Monoclinic AgNiF4 from first principles

The starting structure is a calculated one, made by putting other elements into a structure from the Materials Project or the Crystallography Open Database and relaxing it with the learned potential PET-OMat.

The geometry is from r2SCAN (our DFT code, 500 eV cutoff) under symmetry constraints. Single-point runs followed with BEEF-vdW (VASP). Values from PBEsol (our DFT code) and the machine-learned potential PET-OMat-S follow a separate relaxation.

Computing times, on virtual CPUs of a shared AMD EPYC server
Method | k-points | One run
r2SCAN (our DFT code) | 5×6×6 | 77 s on 2 CPUs
r2SCAN (VASP) | 5×6×6 | not given
PBEsol (our DFT code) | 5×6×6 | 89 s on 1 CPU
BEEF-vdW (VASP) | 5×6×6 | not given
r2SCAN+rVV10 (our DFT code) | 5×6×6 | 89 s on 4 CPUs
HSE06 (our DFT code) | 5×6×6 | 93 s on 8 CPUs
PET-OMat-S | n/a | under 1 s on 1 CPU
One run is the wall time to compute the 12-atom cell from scratch, at fixed geometry with those k-points, plus any analysis of its bands, orbitals and charges, which differs between methods.

r2SCAN tends to overstate a metal's moments. r2SCAN often misses the gap of magnetic compounds like this one. BEEF-vdW is a GGA with nonlocal correlation for dispersion forces, fitted with surface chemistry in mind. The density of states is a broadened average over interpolated bands, and can be 20% or more from the value at the Fermi level itself. The spins were started parallel, and another order may lie lower.

The crystal is monoclinic (P21/c). Its primitive cell in fractional coordinates:
a, b, c = 5.514, 4.926, 5.36 Å; α, β, γ = 90°, 101.06°, 90°
F 0.1711 0.6475 0.879
F 0.8289 0.3525 0.121
F 0.8289 0.1475 0.621
F 0.1711 0.8525 0.379
F 0.3824 0.3019 0.2697
F 0.6176 0.6981 0.7303
F 0.6176 0.8019 0.2303
F 0.3824 0.1981 0.7697
Ni 0.5 0.5 0
Ni 0.5 0 0.5
Ag 0 0.5 0.5
Ag 0 0 0

Property | r2SCAN | PBEsol | PET-OMat-S | BEEF-vdW
Formation energy (eV/atom) | −1.792 | −1.403 | n/a | n/a
Spin moment per atom (μB) | 0.17 | 0.19 | n/a | 0.19
Volume per atom (Å³) | 11.91 | 12.00 | 13.13 | n/a
Bulk modulus (GPa) | n/a | 64 | 83 | n/a
Density of states within 0.4 eV of E_F (states/eV per atom) | 0.37 | 0.45 | n/a | 0.46
Shear modulus (GPa) | n/a | 26 | 23 | n/a

It has no band gap in r2SCAN, and the states at the Fermi level are mainly F p, Ag d and Ni d.

At 0 K, PBEsol finds no imaginary vibration at the zone centre.